Relaxed structures: Mg4GeSnO8

In Mg4GeSnO8, one Mg atom in 8 (site 2 of 2) was replaced by Li, Zn or Ag. All runs used one cell of 28 atoms, in which the atoms and the lattice relaxed.

Mg4GeSnO8 (P3m1), relaxed in LDA (SIESTA):
{"group": "P3m1", "cell": {"a": 5.999, "c": 5.097}, "sites": [["Ge", "1c", "2/3", "1/3", 0.0581], ["Mg", "1a", 0, 0, 0.9794], ["Mg", "3d", 0.5024, 0.0048, 0.506], ["O", "1b", "1/3", "2/3", 0.3341], ["O", "1c", "2/3", "1/3", 0.7122], ["O", "3d", 0.171, 0.342, 0.7539], ["O", "3d", 0.3633, 0.1816, 0.2257], ["Sn", "1b", "1/3", "2/3", 0.9593]]}

Li substituting for Mg (site 2 of 2) in Mg4GeSnO8 (P3m1), 1 in 8, spin-polarized, relaxed in PBE (VASP):
28
Lattice="6.1734 0 0 -3.0867 5.3463 0 0 0 10.3648" pbc="T T T"
Ge 3.087 1.782 0.324
O 1.757 1.015 1.255
O 4.416 1.015 1.255
O 3.087 3.317 1.255
O 0 3.564 1.719
Mg 3.087 0.024 2.651
Mg 1.565 2.661 2.651
Mg 4.609 2.661 2.651
O 3.087 1.782 3.756
O 0 1.851 3.927
O -1.483 4.421 3.927
O 1.483 4.421 3.927
Mg 0 0 5.032
Sn 0 3.564 4.957
Ge 3.087 1.782 5.534
O 1.705 0.985 6.372
O 4.468 0.985 6.372
O 3.087 3.377 6.372
O 0 3.564 6.877
Mg 3.087 0.014 7.804
Mg 1.555 2.666 7.804
Mg 4.618 2.666 7.804
O 3.087 1.782 8.915
O 0 1.893 9.06
O -1.448 4.4 9.06
O 1.448 4.4 9.06
Li 0 0 9.82
Sn 0 3.564 10.148

Li substituting for Mg (site 2 of 2) in Mg4GeSnO8 (P3m1), 1 in 8, spin-polarized, relaxed in LDA (SIESTA):
28
Lattice="6.0159 0 0 -3.008 5.2099 0 0 0 10.2496" pbc="T T T"
Ge 3.008 1.737 0.297
O 1.665 0.962 1.188
O 4.351 0.962 1.188
O 3.008 3.287 1.188
O 0 3.473 1.722
Mg 3.008 0.033 2.596
Mg 1.532 2.589 2.596
Mg 4.483 2.589 2.596
O 3.008 1.737 3.668
O 0 1.783 3.865
O -1.464 4.318 3.865
O 1.464 4.318 3.865
Sn 0 3.473 4.906
Mg 0 0 5.012
Ge 3.008 1.737 5.427
O 1.642 0.948 6.282
O 4.374 0.948 6.282
O 3.008 3.314 6.282
O 0 3.473 6.816
Mg 3.008 0.025 7.705
Mg 1.526 2.593 7.705
Mg 4.49 2.593 7.705
O 3.008 1.737 8.776
O 0 1.82 8.959
O -1.431 4.3 8.959
O 1.431 4.3 8.959
Li 0 0 10.146
Sn 0 3.473 10.062

Zn substituting for Mg (site 2 of 2) in Mg4GeSnO8 (P3m1), 1 in 8, relaxed in PBE (VASP):
28
Lattice="6.1273 0 0 -3.0636 5.3064 0 0 0 10.3079" pbc="T T T"
Ge 3.064 1.769 0.324
O 1.691 0.976 1.177
O 4.436 0.976 1.177
O 3.064 3.354 1.177
O 0 3.538 1.711
Mg 3.064 0.025 2.61
Mg 1.554 2.64 2.61
Mg 4.573 2.64 2.61
O 3.064 1.769 3.7
O 0 1.831 3.899
O -1.478 4.391 3.899
O 1.478 4.391 3.899
Sn 0 3.538 4.932
Mg 0 0 5.003
Ge 3.064 1.769 5.477
O 1.686 0.973 6.322
O 4.441 0.973 6.322
O 3.064 3.36 6.322
O 0 3.538 6.861
Mg 3.064 0.028 7.757
Mg 1.556 2.639 7.757
Mg 4.571 2.639 7.757
O 3.064 1.769 8.85
O 0 1.84 9.038
O -1.47 4.386 9.038
O 1.47 4.386 9.038
Zn 0 0 10.103
Sn 0 3.538 10.097

Zn substituting for Mg (site 2 of 2) in Mg4GeSnO8 (P3m1), 1 in 8, relaxed in LDA (SIESTA):
28
Lattice="5.9868 0 0 -2.9934 5.1847 0 0 0 10.201" pbc="T T T"
Ge 2.993 1.728 0.293
O 1.628 0.94 1.15
O 4.359 0.94 1.15
O 2.993 3.305 1.15
O 0 3.456 1.71
Mg 2.993 0.025 2.581
Mg 1.518 2.58 2.581
Mg 4.468 2.58 2.581
O 2.993 1.728 3.633
O 0 1.772 3.849
O -1.459 4.299 3.849
O 1.459 4.299 3.849
Sn 0 3.456 4.898
Mg 0 0 4.995
Ge 2.993 1.728 5.395
O 1.629 0.941 6.253
O 4.357 0.941 6.253
O 2.993 3.303 6.253
O 0 3.456 6.811
Mg 2.993 0.028 7.681
Mg 1.521 2.578 7.681
Mg 4.466 2.578 7.681
O 2.993 1.728 8.732
O 0 1.771 8.947
O -1.46 4.299 8.947
O 1.46 4.299 8.947
Sn 0 3.456 10.005
Zn 0 0 10.06

Ag substituting for Mg (site 2 of 2) in Mg4GeSnO8 (P3m1), 1 in 8, spin-polarized, relaxed in PBE (VASP):
28
Lattice="6.2085 0 0 -3.1042 5.3767 0 0 0 10.331" pbc="T T T"
Ge 3.104 1.792 0.328
O 1.754 1.013 1.225
O 4.455 1.013 1.225
O 3.104 3.352 1.225
O 0 3.584 1.706
Mg 3.104 0.027 2.626
Mg 1.575 2.675 2.626
Mg 4.633 2.675 2.626
O 3.104 1.792 3.718
O 0 1.865 3.898
O -1.489 4.444 3.898
O 1.489 4.444 3.898
Sn 0 3.584 4.922
Mg 0 0 4.993
Ge 3.104 1.792 5.497
O 1.722 0.994 6.335
O 4.486 0.994 6.335
O 3.104 3.388 6.335
O 0 3.584 6.845
Mg 3.104 0.024 7.755
Mg 1.573 2.677 7.755
Mg 4.636 2.677 7.755
O 3.104 1.792 8.88
O 0 1.923 9.006
O -1.439 4.415 9.006
O 1.439 4.415 9.006
Sn 0 3.584 10.105
Ag 0 0 10.27

Ag substituting for Mg (site 2 of 2) in Mg4GeSnO8 (P3m1), 1 in 8, spin-polarized, relaxed in LDA (SIESTA):
28
Lattice="6.0702 0 0 -3.0351 5.257 0 0 0 10.2195" pbc="T T T"
Ge 3.035 1.752 0.3
O 1.695 0.978 1.202
O 4.376 0.978 1.202
O 3.035 3.3 1.202
O 0 3.505 1.708
Mg 3.035 0.026 2.597
Mg 1.54 2.615 2.597
Mg 4.53 2.615 2.597
O 3.035 1.752 3.65
O 0 1.808 3.851
O -1.47 4.353 3.851
O 1.47 4.353 3.851
Sn 0 3.505 4.889
Mg 0 0 4.987
Ge 3.035 1.752 5.412
O 1.666 0.962 6.263
O 4.404 0.962 6.263
O 3.035 3.333 6.263
O 0 3.505 6.799
Mg 3.035 0.027 7.675
Mg 1.541 2.615 7.675
Mg 4.529 2.615 7.675
O 3.035 1.752 8.755
O 0 1.855 8.911
O -1.429 4.33 8.911
O 1.429 4.33 8.911
Sn 0 3.505 10.013
Ag 0 0 10.173
